Relaxed structures: CuF3

Sheets with different numbers of (001) layers were taken from layered CuF3, stacked as in the bulk. Each sheet stands free in vacuum, and its atoms and in-plane lattice relaxed.

CuF3 (C2/m), spin-polarized, relaxed in HSE06+D3 (VASP):
{"group": "C2/m", "cell": {"a": 5.023, "b": 8.69, "c": 4.858, "beta": 109.88}, "sites": [["Cu", "4g", 0, 0.1665, 0], ["F", "4i", 0.2084, 0, 0.2226], ["F", "8j", 0.2456, 0.1816, 0.7789]]}

CuF3 (C2/m), spin-polarized, relaxed in rVV10 (our DFT code):
{"group": "C2/m", "cell": {"a": 5.114, "b": 8.841, "c": 4.739, "beta": 110.5}, "sites": [["Cu", "4g", 0, 0.1665, 0], ["F", "4i", 0.2145, 0, 0.2358], ["F", "8j", 0.2446, 0.1797, 0.7671]]}

CuF3 (C2/m), spin-polarized, relaxed in r2SCAN+D3(BJ) (our DFT code):
{"group": "C2/m", "cell": {"a": 4.997, "b": 8.643, "c": 4.741, "beta": 110.17}, "sites": [["Cu", "4g", 0, 0.1665, 0], ["F", "4i", 0.213, 0, 0.2297], ["F", "8j", 0.245, 0.1802, 0.7719]]}

CuF3 (C2/m), spin-polarized, relaxed in r2SCAN+D4 (our DFT code):
{"group": "C2/m", "cell": {"a": 4.998, "b": 8.646, "c": 4.748, "beta": 110.14}, "sites": [["Cu", "4g", 0, 0.1665, 0], ["F", "4i", 0.2127, 0, 0.2293], ["F", "8j", 0.2451, 0.1803, 0.7723]]}

A sheet of CuF3 (C2/m), 1 layer, spin-polarized, relaxed in HSE06+D3 (VASP):
8
Lattice="5.0126 -0.0043 0 -2.5026 4.3432 0 0 0 15.0933" pbc="T T F"
F 2.167 0.586 6.526
F -0.572 2.171 6.526
F 2.17 3.751 6.526
Cu 3.76 0.72 7.547
Cu -1.25 3.619 7.547
F 0.34 0.588 8.567
F 3.082 2.168 8.567
F 0.343 3.753 8.567

A sheet of CuF3 (C2/m), 1 layer, spin-polarized, relaxed in rVV10 (our DFT code):
8
Lattice="5.1035 -0.0044 0 -2.548 4.4219 0 0 0 15.0933" pbc="T T F"
F 2.2 0.608 6.5
F -0.57 2.21 6.5
F 2.203 3.808 6.5
Cu 3.828 0.733 7.547
Cu -1.273 3.684 7.547
F 0.352 0.609 8.593
F 3.126 2.207 8.593
F 0.355 3.81 8.593

A sheet of CuF3 (C2/m), 1 layer, spin-polarized, relaxed in r2SCAN+D3(BJ) (our DFT code):
8
Lattice="4.989 -0.0043 0 -2.4908 4.3227 0 0 0 15.0933" pbc="T T F"
F 2.151 0.594 6.523
F -0.558 2.161 6.523
F 2.154 3.723 6.523
Cu 3.742 0.717 7.547
Cu -1.244 3.602 7.547
F 0.344 0.595 8.571
F 3.056 2.158 8.571
F 0.347 3.725 8.571

A sheet of CuF3 (C2/m), 1 layer, spin-polarized, relaxed in r2SCAN+D4 (our DFT code):
8
Lattice="4.9879 -0.0043 0 -2.4903 4.3218 0 0 0 15.0933" pbc="T T F"
F 2.151 0.594 6.523
F -0.557 2.16 6.523
F 2.153 3.722 6.523
Cu 3.742 0.717 7.547
Cu -1.244 3.601 7.547
F 0.344 0.595 8.57
F 3.055 2.157 8.57
F 0.347 3.724 8.57

A sheet of CuF3 (C2/m), 1 layer, spin-polarized, relaxed in LDA (SIESTA) (doubtful):
8
Lattice="5.0764 -0.0043 0 -2.5345 4.3985 0 0 0 15.0933" pbc="T T F"
F 2.203 0.58 6.565
F -0.596 2.199 6.565
F 2.206 3.813 6.565
Cu 3.808 0.729 7.547
Cu -1.266 3.665 7.547
F 0.336 0.581 8.528
F 3.138 2.195 8.528
F 0.339 3.815 8.528

A sheet of CuF3 (C2/m), 2 layers, spin-polarized, relaxed in HSE06+D3 (VASP):
16
Lattice="5.012 -0.0029 0 -2.5011 4.3434 0 0 0 19.5323" pbc="T T F"
F 2.172 0.594 6.432
F -0.568 2.179 6.432
F 2.177 3.763 6.431
Cu 3.765 0.73 7.453
Cu -1.244 3.628 7.453
F 0.347 0.599 8.47
F 3.08 2.178 8.466
F 0.352 3.755 8.466
F 3.628 0.752 11.067
F 1.35 2.333 11.063
F -1.157 3.52 11.067
Cu 2.943 2.199 12.08
Cu 0.439 3.648 12.08
F 2.264 0.753 13.1
F -0.476 2.338 13.1
F 2.03 3.509 13.102

A sheet of CuF3 (C2/m), 2 layers, spin-polarized, relaxed in rVV10 (our DFT code):
16
Lattice="5.1047 -0.0024 0 -2.5469 4.424 0 0 0 19.5323" pbc="T T F"
F 2.202 0.608 6.481
F -0.571 2.212 6.481
F 2.208 3.817 6.479
Cu 3.831 0.737 7.528
Cu -1.271 3.688 7.528
F 0.356 0.616 8.573
F 3.114 2.211 8.564
F 0.364 3.802 8.564
F 3.718 0.773 10.968
F 1.372 2.371 10.96
F -1.184 3.609 10.968
Cu 3.002 2.248 12.004
Cu 0.452 3.722 12.004
F 2.298 0.774 13.051
F -0.475 2.378 13.051
F 2.077 3.591 13.053

A sheet of CuF3 (C2/m), 2 layers, spin-polarized, relaxed in r2SCAN+D3(BJ) (our DFT code):
16
Lattice="4.99 -0.0029 0 -2.4902 4.3243 0 0 0 19.5323" pbc="T T F"
F 2.155 0.597 6.508
F -0.557 2.166 6.508
F 2.16 3.734 6.506
Cu 3.747 0.723 7.532
Cu -1.241 3.608 7.532
F 3.05 2.164 8.548
F 0.356 3.723 8.548
F 0.349 0.604 8.553
F 3.629 0.752 10.985
F 1.339 2.315 10.98
F -1.157 3.521 10.985
Cu 2.932 2.193 12
Cu 0.44 3.635 12
F 2.246 0.753 13.025
F -0.467 2.322 13.025
F 2.028 3.506 13.026

A sheet of CuF3 (C2/m), 2 layers, spin-polarized, relaxed in r2SCAN+D4 (our DFT code):
16
Lattice="4.9897 -0.0028 0 -2.4899 4.3241 0 0 0 19.5323" pbc="T T F"
F 2.16 0.605 6.507
F -0.552 2.174 6.507
F 2.165 3.742 6.505
Cu 3.751 0.731 7.531
Cu -1.236 3.617 7.531
F 3.055 2.173 8.547
F 0.361 3.731 8.547
F 0.354 0.612 8.552
F 3.624 0.743 10.985
F 1.334 2.307 10.981
F -1.162 3.512 10.985
Cu 2.927 2.185 12.001
Cu 0.435 3.626 12.001
F 2.241 0.745 13.025
F -0.472 2.314 13.025
F 2.023 3.498 13.027

A sheet of CuF3 (C2/m), 2 layers, spin-polarized, relaxed in LDA (SIESTA) (doubtful):
16
Lattice="5.091 -0.0023 0 -2.5399 4.4121 0 0 0 19.5323" pbc="T T F"
F 2.2 0.573 6.827
F -0.6 2.192 6.827
F 2.221 3.839 6.798
Cu 3.821 0.726 7.797
Cu -1.275 3.674 7.797
F 0.327 0.564 8.807
F 3.127 2.211 8.765
F 0.358 3.813 8.765
F 1.397 2.414 10.726
F 3.688 0.765 10.767
F -1.175 3.578 10.767
Cu 2.993 2.25 11.736
Cu 0.458 3.717 11.736
F 2.323 0.786 12.706
F -0.477 2.406 12.706
F 2.054 3.55 12.734
